Relaxed structures: Zr6TiC7

In Zr6TiC7, one Zr atom in 18 (site 1 of 3) was replaced by Sc or Hf. All runs used one cell of 42 atoms, in which the atoms and the lattice relaxed.

Zr6TiC7 (C2/m), relaxed in r2SCAN:
{"group": "C2/m", "cell": {"a": 5.716, "b": 3.3, "c": 18.898, "beta": 95.79}, "sites": [["C", "2a", 0, 0, 0], ["C", "4i", 0.0698, 0.5, 0.7093], ["C", "4i", 0.1452, 0, 0.4357], ["C", "4i", 0.2151, 0.5, 0.1454], ["Ti", "2d", 0, 0.5, 0.5], ["Zr", "4i", 0.0727, 0, 0.2181], ["Zr", "4i", 0.1424, 0.5, 0.9273], ["Zr", "4i", 0.2122, 0, 0.6366]]}

Zr6TiC7 (C2/m), relaxed in PBEsol:
{"group": "C2/m", "cell": {"a": 5.665, "b": 3.272, "c": 18.724, "beta": 95.79}, "sites": [["C", "2a", 0, 0, 0], ["C", "4i", 0.0697, 0.5, 0.7092], ["C", "4i", 0.1453, 0, 0.436], ["C", "4i", 0.2151, 0.5, 0.1454], ["Ti", "2d", 0, 0.5, 0.5], ["Zr", "4i", 0.0728, 0, 0.2182], ["Zr", "4i", 0.1424, 0.5, 0.9273], ["Zr", "4i", 0.2121, 0, 0.6364]]}

Zr6TiC7 (C2/m), relaxed in HSE06:
{"group": "C2/m", "cell": {"a": 5.69, "b": 3.285, "c": 18.81, "beta": 95.79}, "sites": [["C", "2a", 0, 0, 0], ["C", "4i", 0.0698, 0.5, 0.7092], ["C", "4i", 0.1453, 0, 0.4359], ["C", "4i", 0.2151, 0.5, 0.1454], ["Ti", "2d", 0, 0.5, 0.5], ["Zr", "4i", 0.0726, 0, 0.218], ["Zr", "4i", 0.1425, 0.5, 0.9273], ["Zr", "4i", 0.2122, 0, 0.6367]]}

Sc substituting for Zr (site 1 of 3) in Zr6TiC7 (C2/m), 1 in 18, relaxed in r2SCAN:
42
Lattice="4.9473 -2.8563 -0.0003 -4.9473 -2.8563 -0.0003 0 1.9024 -18.7931" pbc="T T T"
Zr -3.299 -1.905 -17.42
Zr 0.001 -1.905 -17.42
Zr 3.298 -1.907 -17.42
C -1.649 -2.858 -16.06
C 1.649 -2.858 -16.064
C 0 -0.002 -16.064
Zr -0.003 -3.808 -14.68
Zr -1.649 -0.957 -14.68
Zr 1.652 -0.952 -14.68
C -3.31 -1.899 -13.336
C 0.011 -1.899 -13.336
C 3.298 -1.919 -13.336
Sc -1.649 -2.857 -11.967
Zr 1.649 -2.857 -11.966
Zr 0 -0.001 -11.966
C 0.01 -3.815 -10.595
C 1.639 -0.959 -10.595
C -1.649 -0.942 -10.595
Ti -3.293 -1.908 -9.413
Ti -0.006 -1.908 -9.413
Ti 3.298 -1.899 -9.413
C -1.649 -2.857 -8.193
C 1.649 -2.857 -8.182
C 0 -0.001 -8.182
Zr 0.002 -3.81 -6.84
Zr -1.649 -0.95 -6.84
Zr 1.647 -0.954 -6.839
C -3.298 -1.905 -5.462
C 0 -1.905 -5.462
C 3.298 -1.904 -5.462
Zr -1.649 -2.857 -4.103
Zr 1.649 -2.857 -4.102
Zr 0 0 -4.101
C 0 -3.809 -2.732
C -1.649 -0.952 -2.731
C 1.649 -0.952 -2.731
Zr -3.298 -1.904 -1.365
Zr 0 -1.904 -1.365
Zr 3.298 -1.904 -1.364
C -1.649 -2.857 0
C 1.649 -2.856 0
C 0 0 0

Sc substituting for Zr (site 1 of 3) in Zr6TiC7 (C2/m), 1 in 18, relaxed in PBEsol:
42
Lattice="4.9034 -2.8308 0.0001 -4.9034 -2.8308 0.0001 0 1.8875 -18.6238" pbc="T T T"
Zr -3.27 -1.887 -17.263
Zr 0.001 -1.887 -17.263
Zr 3.269 -1.888 -17.263
C -1.634 -2.831 -15.913
C 1.634 -2.831 -15.915
C 0 0 -15.915
Zr -0.003 -3.773 -14.547
Zr -1.634 -0.947 -14.547
Zr 1.637 -0.942 -14.547
C -3.277 -1.882 -13.21
C 0.008 -1.882 -13.21
C 3.269 -1.896 -13.21
Sc -1.634 -2.831 -11.856
Zr 1.634 -2.831 -11.855
Zr 0 0 -11.855
C 0.007 -3.778 -10.498
C -1.634 -0.936 -10.498
C 1.628 -0.947 -10.498
Ti -3.264 -1.89 -9.326
Ti -0.005 -1.89 -9.326
Ti 3.269 -1.881 -9.326
C -1.634 -2.831 -8.125
C 1.634 -2.83 -8.118
C 0 0 -8.118
Zr 0.001 -3.775 -6.779
Zr -1.634 -0.942 -6.779
Zr 1.633 -0.944 -6.779
C -3.269 -1.887 -5.416
C 0 -1.887 -5.416
C 3.269 -1.887 -5.416
Zr -1.634 -2.831 -4.067
Zr 1.635 -2.831 -4.066
Zr 0 0 -4.066
C 0 -3.774 -2.707
C -1.634 -0.943 -2.707
C 1.634 -0.944 -2.708
Zr -3.269 -1.887 -1.353
Zr 0 -1.887 -1.353
Zr 3.269 -1.887 -1.353
C -1.634 -2.831 0.001
C 1.635 -2.831 0.001
C 0 0 0.001

Sc substituting for Zr (site 1 of 3) in Zr6TiC7 (C2/m), 1 in 18, relaxed in HSE06:
42
Lattice="4.925 -2.8433 -0.0003 -4.925 -2.8433 -0.0003 0 1.8935 -18.7094" pbc="T T T"
Zr -3.285 -1.897 -17.343
Zr 0.001 -1.897 -17.343
Zr 3.283 -1.899 -17.343
C -1.642 -2.845 -15.989
C 1.642 -2.845 -15.994
C 0 -0.002 -15.993
Zr -0.003 -3.791 -14.616
Zr -1.642 -0.952 -14.616
Zr 1.644 -0.948 -14.616
C -3.296 -1.89 -13.277
C 0.013 -1.89 -13.277
C 3.283 -1.912 -13.277
Sc -1.642 -2.845 -11.915
Zr 1.642 -2.845 -11.915
Zr 0 -0.001 -11.914
C 0.011 -3.799 -10.542
C 1.63 -0.955 -10.542
C -1.642 -0.936 -10.542
Ti -3.279 -1.899 -9.371
Ti -0.004 -1.899 -9.371
Ti 3.283 -1.892 -9.371
C -1.642 -2.844 -8.159
C 1.642 -2.844 -8.148
C 0 -0.001 -8.147
Zr 0.002 -3.793 -6.808
Zr -1.642 -0.946 -6.808
Zr 1.64 -0.95 -6.808
C -3.283 -1.896 -5.438
C 0 -1.896 -5.438
C 3.283 -1.896 -5.438
Zr -1.642 -2.844 -4.085
Zr 1.642 -2.844 -4.083
Zr 0 0 -4.082
C 0 -3.792 -2.72
C -1.642 -0.948 -2.72
C 1.641 -0.948 -2.72
Zr -3.283 -1.896 -1.359
Zr 0 -1.896 -1.359
Zr 3.283 -1.896 -1.358
C -1.642 -2.844 -0.001
C 1.642 -2.843 -0.001
C 0 0 -0.001

Hf substituting for Zr (site 1 of 3) in Zr6TiC7 (C2/m), 1 in 18, relaxed in r2SCAN:
42
Lattice="4.9463 -2.8559 0.0001 -4.9463 -2.8559 0.0001 0 1.9047 -18.7877" pbc="T T T"
C -1.649 -0.951 -18.784
C 1.649 -0.951 -18.784
C 0 1.905 -18.785
Zr -3.297 -1.904 -17.418
Zr 0 -1.904 -17.418
Zr 3.298 -1.903 -17.418
C -1.649 -2.855 -16.05
C 1.649 -2.855 -16.05
C 0 0.001 -16.05
Zr 0.001 -3.808 -14.684
Zr -1.649 -0.951 -14.684
Zr 1.648 -0.952 -14.684
C -3.288 -1.909 -13.315
C -0.009 -1.909 -13.315
C 3.298 -1.893 -13.315
Hf -1.649 -2.856 -11.962
Zr 1.649 -2.856 -11.959
Zr 0 0 -11.959
C -0.012 -3.801 -10.613
C -1.649 -0.965 -10.613
C 1.66 -0.945 -10.613
Ti -3.296 -1.904 -9.401
Ti -0.002 -1.904 -9.401
Ti 3.298 -1.902 -9.401
C -1.649 -2.856 -8.192
C 1.649 -2.856 -8.192
C 0 0 -8.192
Zr 0 -3.808 -6.832
Zr -1.649 -0.951 -6.832
Zr 1.649 -0.952 -6.832
C -3.297 -1.904 -5.464
C 0 -1.904 -5.464
C 3.298 -1.904 -5.464
Zr -1.649 -2.856 -4.098
Zr 1.649 -2.856 -4.098
Zr 0 0 -4.098
C 0 -3.808 -2.731
C -1.649 -0.952 -2.731
C 1.649 -0.952 -2.731
Zr -3.298 -1.904 -1.364
Zr 0 -1.904 -1.364
Zr 3.298 -1.904 -1.364

Hf substituting for Zr (site 1 of 3) in Zr6TiC7 (C2/m), 1 in 18, relaxed in PBEsol:
42
Lattice="4.9042 -2.8306 0 -4.9042 -2.8306 0 0 1.887 -18.6163" pbc="T T T"
C -1.635 -0.943 -18.614
C 1.635 -0.943 -18.613
C 0 1.887 -18.613
Zr -3.269 -1.887 -17.258
Zr 0 -1.887 -17.258
Zr 3.269 -1.886 -17.258
C -1.635 -2.831 -15.904
C 1.635 -2.83 -15.904
C 0 0 -15.904
Zr 0.001 -3.774 -14.548
Zr -1.635 -0.942 -14.548
Zr 1.634 -0.944 -14.548
C -3.261 -1.892 -13.193
C -0.009 -1.892 -13.193
C 3.269 -1.877 -13.193
Hf -1.635 -2.83 -11.85
Zr 1.635 -2.83 -11.847
Zr 0 0 -11.847
C -0.01 -3.768 -10.51
C -1.635 -0.955 -10.51
C 1.645 -0.938 -10.51
Ti -3.269 -1.887 -9.315
Ti 0 -1.887 -9.315
Ti 3.269 -1.887 -9.315
C -1.635 -2.831 -8.122
C 1.635 -2.831 -8.122
C 0 0 -8.122
Zr 0 -3.774 -6.773
Zr -1.635 -0.944 -6.773
Zr 1.635 -0.944 -6.773
C -3.269 -1.887 -5.416
C 0 -1.887 -5.416
C 3.269 -1.887 -5.416
Zr -1.635 -2.831 -4.063
Zr 1.635 -2.831 -4.063
Zr 0 0 -4.063
C 0 -3.774 -2.707
C -1.635 -0.944 -2.707
C 1.635 -0.944 -2.707
Zr -3.269 -1.887 -1.353
Zr 0 -1.887 -1.353
Zr 3.269 -1.887 -1.353

Hf substituting for Zr (site 1 of 3) in Zr6TiC7 (C2/m), 1 in 18, relaxed in HSE06:
42
Lattice="4.9242 -2.8437 0.0001 -4.9242 -2.8437 0.0001 0 1.8966 -18.7045" pbc="T T T"
C -1.641 -0.947 -18.702
C 1.641 -0.947 -18.702
C 0 1.897 -18.702
Zr -3.282 -1.895 -17.342
Zr 0 -1.895 -17.342
Zr 3.283 -1.895 -17.342
C -1.641 -2.843 -15.98
C 1.641 -2.843 -15.98
C 0 0.001 -15.98
Zr 0.001 -3.792 -14.622
Zr -1.641 -0.947 -14.622
Zr 1.641 -0.948 -14.622
C -3.277 -1.899 -13.258
C -0.006 -1.899 -13.258
C 3.283 -1.888 -13.258
Hf -1.641 -2.843 -11.91
Zr 1.641 -2.843 -11.908
Zr 0 0 -11.908
C -0.008 -3.787 -10.558
C -1.641 -0.956 -10.558
C 1.649 -0.943 -10.558
Ti -3.282 -1.896 -9.357
Ti 0 -1.896 -9.357
Ti 3.283 -1.895 -9.357
C -1.641 -2.843 -8.157
C 1.641 -2.843 -8.157
C 0 0 -8.158
Zr 0 -3.791 -6.799
Zr -1.641 -0.948 -6.799
Zr 1.641 -0.947 -6.799
C -3.283 -1.895 -5.441
C 0 -1.895 -5.441
C 3.283 -1.895 -5.441
Zr -1.641 -2.843 -4.079
Zr 1.641 -2.843 -4.078
Zr 0 0 -4.079
C 0 -3.791 -2.72
C -1.641 -0.948 -2.72
C 1.641 -0.948 -2.72
Zr -3.283 -1.896 -1.358
Zr 0 -1.896 -1.358
Zr 3.283 -1.896 -1.358
